Relaxed structures: RuRh

One point defect at a time was put into RuRh: Ru vacancy; Rh-on-Ru antisite; O interstitial. The perfect cell has 32 atoms. Its lattice was held, and the atoms relaxed.

A neutral Ru vacancy in RuRh (R-3m), 32-atom cell, relaxed in PBEsol (VASP):
{"group": "R-3m", "cell": {"a": 10.649, "c": 13.107}, "sites": [["Rh", "3a", 0, 0, 0], ["Rh", "9e", 0, 0.5, 0], ["Rh", "18f", 0, 0.2495, 0], ["Rh", "18h", 0.0835, 0.1669, 0.6654], ["Ru", "9d", 0, 0.5, 0.5], ["Ru", "18g", 0, 0.2477, 0.5], ["Ru", "18h", 0.082, 0.1641, 0.1669]]}

A neutral Rh-on-Ru antisite in RuRh (R-3m), 32-atom cell, relaxed in PBEsol (VASP):
{"group": "R-3m", "cell": {"a": 10.649, "c": 13.107}, "sites": [["Rh", "3a", 0, 0, 0], ["Rh", "3b", 0, 0, 0.5], ["Rh", "9e", 0, 0.5, 0], ["Rh", "18f", 0, 0.2499, 0], ["Rh", "18h", 0.0837, 0.1673, 0.6671], ["Ru", "9d", 0, 0.5, 0.5], ["Ru", "18g", 0, 0.2506, 0.5], ["Ru", "18h", 0.0832, 0.1664, 0.1668]]}

A neutral O interstitial in RuRh (R-3m), 32-atom cell, relaxed in PBEsol (VASP):
{"group": "R3m", "cell": {"a": 10.649, "c": 13.107}, "sites": [["O", "3a", 0, 0, 0.7661], ["Rh", "3a", 0, 0, 0.0029], ["Rh", "9b", 0.0023, 0.5011, 0.9983], ["Rh", "9b", 0.0874, 0.1748, 0.6593], ["Rh", "9b", 0.1662, 0.0831, 0.3329], ["Rh", "18c", 0.0019, 0.2505, 0], ["Ru", "3a", 0, 0, 0.4971], ["Ru", "9b", 0.0842, 0.1684, 0.1661], ["Ru", "9b", 0.1681, 0.3363, 0.8329], ["Ru", "9b", 0.1826, 0.0913, 0.84], ["Ru", "18c", 0.0002, 0.2509, 0.4992]]}
